Relaxed structures: RhCu5

Films of RhCu5 were cut with (110) or (101) faces. Each has the bulk's composition, and bare surfaces. Indices refer to the conventional cell of the ordered crystal (P4/mmm). On the cubic axes of the simpler crystal in which Cu and Rh aren't told apart, (110) is of the type {100} and (101) is of the type {331}. The in-plane lattice was held at the bulk's, and all atoms relaxed.

The (110) surface of RhCu5 (P4/mmm), 11.0 Å film, relaxed in r2SCAN:
36
Lattice="10.6082 0 0 0 3.6712 0 0 0 22.1353" pbc="T T F"
Rh 0 1.836 6.441
Cu 1.892 0 6.534
Cu 8.717 0 6.534
Cu 5.304 0 6.592
Cu 3.594 1.836 6.578
Cu 7.014 1.836 6.578
Rh 0 0 8.245
Cu 3.574 0 8.34
Cu 7.034 0 8.34
Cu 1.849 1.836 8.309
Cu 5.304 1.836 8.349
Cu 8.759 1.836 8.309
Cu 1.848 0 10.145
Cu 8.76 0 10.145
Rh 0 1.836 10.137
Cu 5.304 0 10.156
Cu 3.569 1.836 10.158
Cu 7.039 1.836 10.158
Rh 0 0 11.998
Cu 3.569 0 11.977
Cu 7.039 0 11.977
Cu 1.848 1.836 11.991
Cu 5.304 1.836 11.979
Cu 8.76 1.836 11.991
Cu 1.849 0 13.826
Cu 5.304 0 13.786
Cu 8.759 0 13.826
Cu 3.574 1.836 13.795
Cu 7.034 1.836 13.795
Rh 0 1.836 13.89
Cu 5.304 1.836 15.543
Cu 3.594 0 15.557
Cu 7.014 0 15.557
Cu 1.892 1.836 15.601
Cu 8.717 1.836 15.601
Rh 0 0 15.695

The (110) surface of RhCu5 (P4/mmm), 11.0 Å film, relaxed in PBEsol:
36
Lattice="10.5801 0 0 0 3.6541 0 0 0 22.1353" pbc="T T F"
Rh 0 1.827 6.467
Cu 1.878 0 6.55
Cu 5.29 0 6.609
Cu 8.702 0 6.55
Cu 3.582 1.827 6.595
Cu 6.998 1.827 6.595
Rh 0 0 8.263
Cu 1.842 1.827 8.322
Cu 8.738 1.827 8.322
Cu 3.563 0 8.351
Cu 7.017 0 8.351
Cu 5.29 1.827 8.361
Cu 1.84 0 10.149
Cu 8.74 0 10.149
Rh 0 1.827 10.144
Cu 5.29 0 10.16
Cu 3.559 1.827 10.162
Cu 7.021 1.827 10.162
Rh 0 0 11.991
Cu 3.559 0 11.973
Cu 7.021 0 11.973
Cu 1.84 1.827 11.986
Cu 5.29 1.827 11.975
Cu 8.74 1.827 11.986
Cu 1.842 0 13.813
Cu 5.29 0 13.775
Cu 8.738 0 13.813
Cu 3.563 1.827 13.784
Cu 7.017 1.827 13.784
Rh 0 1.827 13.873
Cu 3.582 0 15.541
Cu 6.998 0 15.541
Cu 5.29 1.827 15.526
Cu 1.878 1.827 15.585
Cu 8.702 1.827 15.585
Rh 0 0 15.668

The (101) surface of RhCu5 (P4/mmm), 10.0 Å film, relaxed in r2SCAN:
24
Lattice="10.9212 0 0 0 2.5959 0 0 0 22.2292" pbc="T T F"
Cu 6.78 0 6.653
Cu 1.536 1.298 6.661
Rh 10.337 0 7.261
Cu 4.804 1.298 7.361
Cu 8.23 1.298 8.13
Cu 2.895 0 8.219
Cu 6.206 0 9.031
Cu 0.887 1.298 9.049
Rh 9.713 0 9.83
Cu 4.224 1.298 9.883
Cu 2.233 0 10.715
Cu 7.598 1.298 10.66
Cu 5.615 0 11.514
Cu 0.25 1.298 11.57
Cu 3.624 1.298 12.346
Rh 9.056 0 12.4
Cu 1.641 0 13.198
Cu 6.96 1.298 13.18
Cu 4.953 0 14.01
Cu 10.538 1.298 14.099
Cu 3.044 1.298 14.869
Rh 8.432 0 14.968
Cu 1.067 0 15.576
Cu 6.312 1.298 15.569

The (101) surface of RhCu5 (P4/mmm), 10.0 Å film, relaxed in PBEsol:
24
Lattice="10.891 0 0 0 2.5839 0 0 0 22.2292" pbc="T T F"
Cu 6.762 0 6.667
Cu 1.52 1.292 6.673
Rh 10.303 0 7.285
Cu 4.789 1.292 7.375
Cu 8.207 1.292 8.144
Cu 2.881 0 8.229
Cu 6.188 0 9.042
Cu 0.879 1.292 9.059
Rh 9.683 0 9.837
Cu 4.211 1.292 9.886
Cu 2.228 0 10.716
Cu 7.579 1.292 10.664
Cu 5.598 0 11.513
Cu 0.247 1.292 11.565
Cu 3.615 1.292 12.344
Rh 9.034 0 12.393
Cu 1.638 0 13.188
Cu 6.947 1.292 13.17
Cu 4.945 0 14.001
Cu 10.51 1.292 14.085
Rh 8.414 0 14.944
Cu 3.037 1.292 14.854
Cu 1.064 0 15.562
Cu 6.306 1.292 15.556
